Relaxed structures: Hf2ZrTiN4

Biaxial strain was applied to Hf2ZrTiN4 in the (010) plane. Positive strain is tensile. Indices refer to the conventional cell of the ordered crystal (Cm). The atoms and the rest of the lattice relaxed, so that the only stress is the imposed one.

Hf2ZrTiN4 (Cm), relaxed in PBEsol (VASP):
{"group": "Cm", "cell": {"a": 10.407, "b": 3.145, "c": 5.462, "beta": 100.03}, "sites": [["Hf", "2a", 0.127, 0.5, 0.8809], ["Hf", "2a", 0.3739, 0.5, 0.6233], ["N", "2a", 0.2516, 0, 0.7578], ["N", "2a", 0.256, 0.5, 0.2442], ["N", "2a", 0.4959, 0.5, 0.9952], ["N", "2a", 0.4965, 0, 0.5022], ["Ti", "2a", 0.3769, 0, 0.1277], ["Zr", "2a", 0.1223, 0, 0.3688]]}

Hf2ZrTiN4 (Cm), -3% biaxial strain in the (010) plane, relaxed in PBEsol (VASP):
{"group": "Cm", "cell": {"a": 10.095, "b": 3.216, "c": 5.298, "beta": 100.03}, "sites": [["Hf", "2a", 0.1255, 0.5, 0.8786], ["Hf", "2a", 0.3741, 0.5, 0.6238], ["N", "2a", 0.2526, 0, 0.7608], ["N", "2a", 0.2558, 0.5, 0.2435], ["N", "2a", 0.4956, 0, 0.4977], ["N", "2a", 0.4964, 0.5, 0.9977], ["Ti", "2a", 0.3759, 0, 0.1265], ["Zr", "2a", 0.1242, 0, 0.3714]]}

Hf2ZrTiN4 (Cm), -1.5% biaxial strain in the (010) plane, relaxed in PBEsol (VASP):
{"group": "Cm", "cell": {"a": 10.251, "b": 3.179, "c": 5.38, "beta": 100.03}, "sites": [["Hf", "2a", 0.1262, 0.5, 0.8797], ["Hf", "2a", 0.374, 0.5, 0.6236], ["N", "2a", 0.2522, 0, 0.7594], ["N", "2a", 0.2559, 0.5, 0.2438], ["N", "2a", 0.496, 0, 0.4999], ["N", "2a", 0.4961, 0.5, 0.9965], ["Ti", "2a", 0.3763, 0, 0.127], ["Zr", "2a", 0.1233, 0, 0.3702]]}

Hf2ZrTiN4 (Cm), +1.5% biaxial strain in the (010) plane, relaxed in PBEsol (VASP):
{"group": "Cm", "cell": {"a": 10.563, "b": 3.114, "c": 5.544, "beta": 100.03}, "sites": [["Hf", "2a", 0.1276, 0.5, 0.882], ["Hf", "2a", 0.3738, 0.5, 0.6231], ["N", "2a", 0.2512, 0, 0.7564], ["N", "2a", 0.2561, 0.5, 0.2443], ["N", "2a", 0.4957, 0.5, 0.994], ["N", "2a", 0.4968, 0, 0.5042], ["Ti", "2a", 0.3776, 0, 0.1284], ["Zr", "2a", 0.1213, 0, 0.3674]]}

Hf2ZrTiN4 (Cm), +3% biaxial strain in the (010) plane, relaxed in PBEsol (VASP):
{"group": "Cm", "cell": {"a": 10.719, "b": 3.086, "c": 5.626, "beta": 100.03}, "sites": [["Hf", "2a", 0.1282, 0.5, 0.8831], ["Hf", "2a", 0.3737, 0.5, 0.623], ["N", "2a", 0.2507, 0, 0.7551], ["N", "2a", 0.2562, 0.5, 0.2443], ["N", "2a", 0.4955, 0.5, 0.993], ["N", "2a", 0.497, 0, 0.506], ["Ti", "2a", 0.3786, 0, 0.1295], ["Zr", "2a", 0.1202, 0, 0.366]]}

Hf2ZrTiN4 (Cm), +3% biaxial strain in the (010) plane, other dimensions held, relaxed in PBEsol (VASP):
{"group": "Cm", "cell": {"a": 10.719, "b": 3.145, "c": 5.626, "beta": 100.03}, "sites": [["Hf", "2a", 0.1284, 0.5, 0.8829], ["Hf", "2a", 0.374, 0.5, 0.6232], ["N", "2a", 0.2508, 0, 0.7552], ["N", "2a", 0.2554, 0.5, 0.2449], ["N", "2a", 0.4965, 0.5, 0.9926], ["N", "2a", 0.4968, 0, 0.5058], ["Ti", "2a", 0.378, 0, 0.1289], ["Zr", "2a", 0.1201, 0, 0.3665]]}
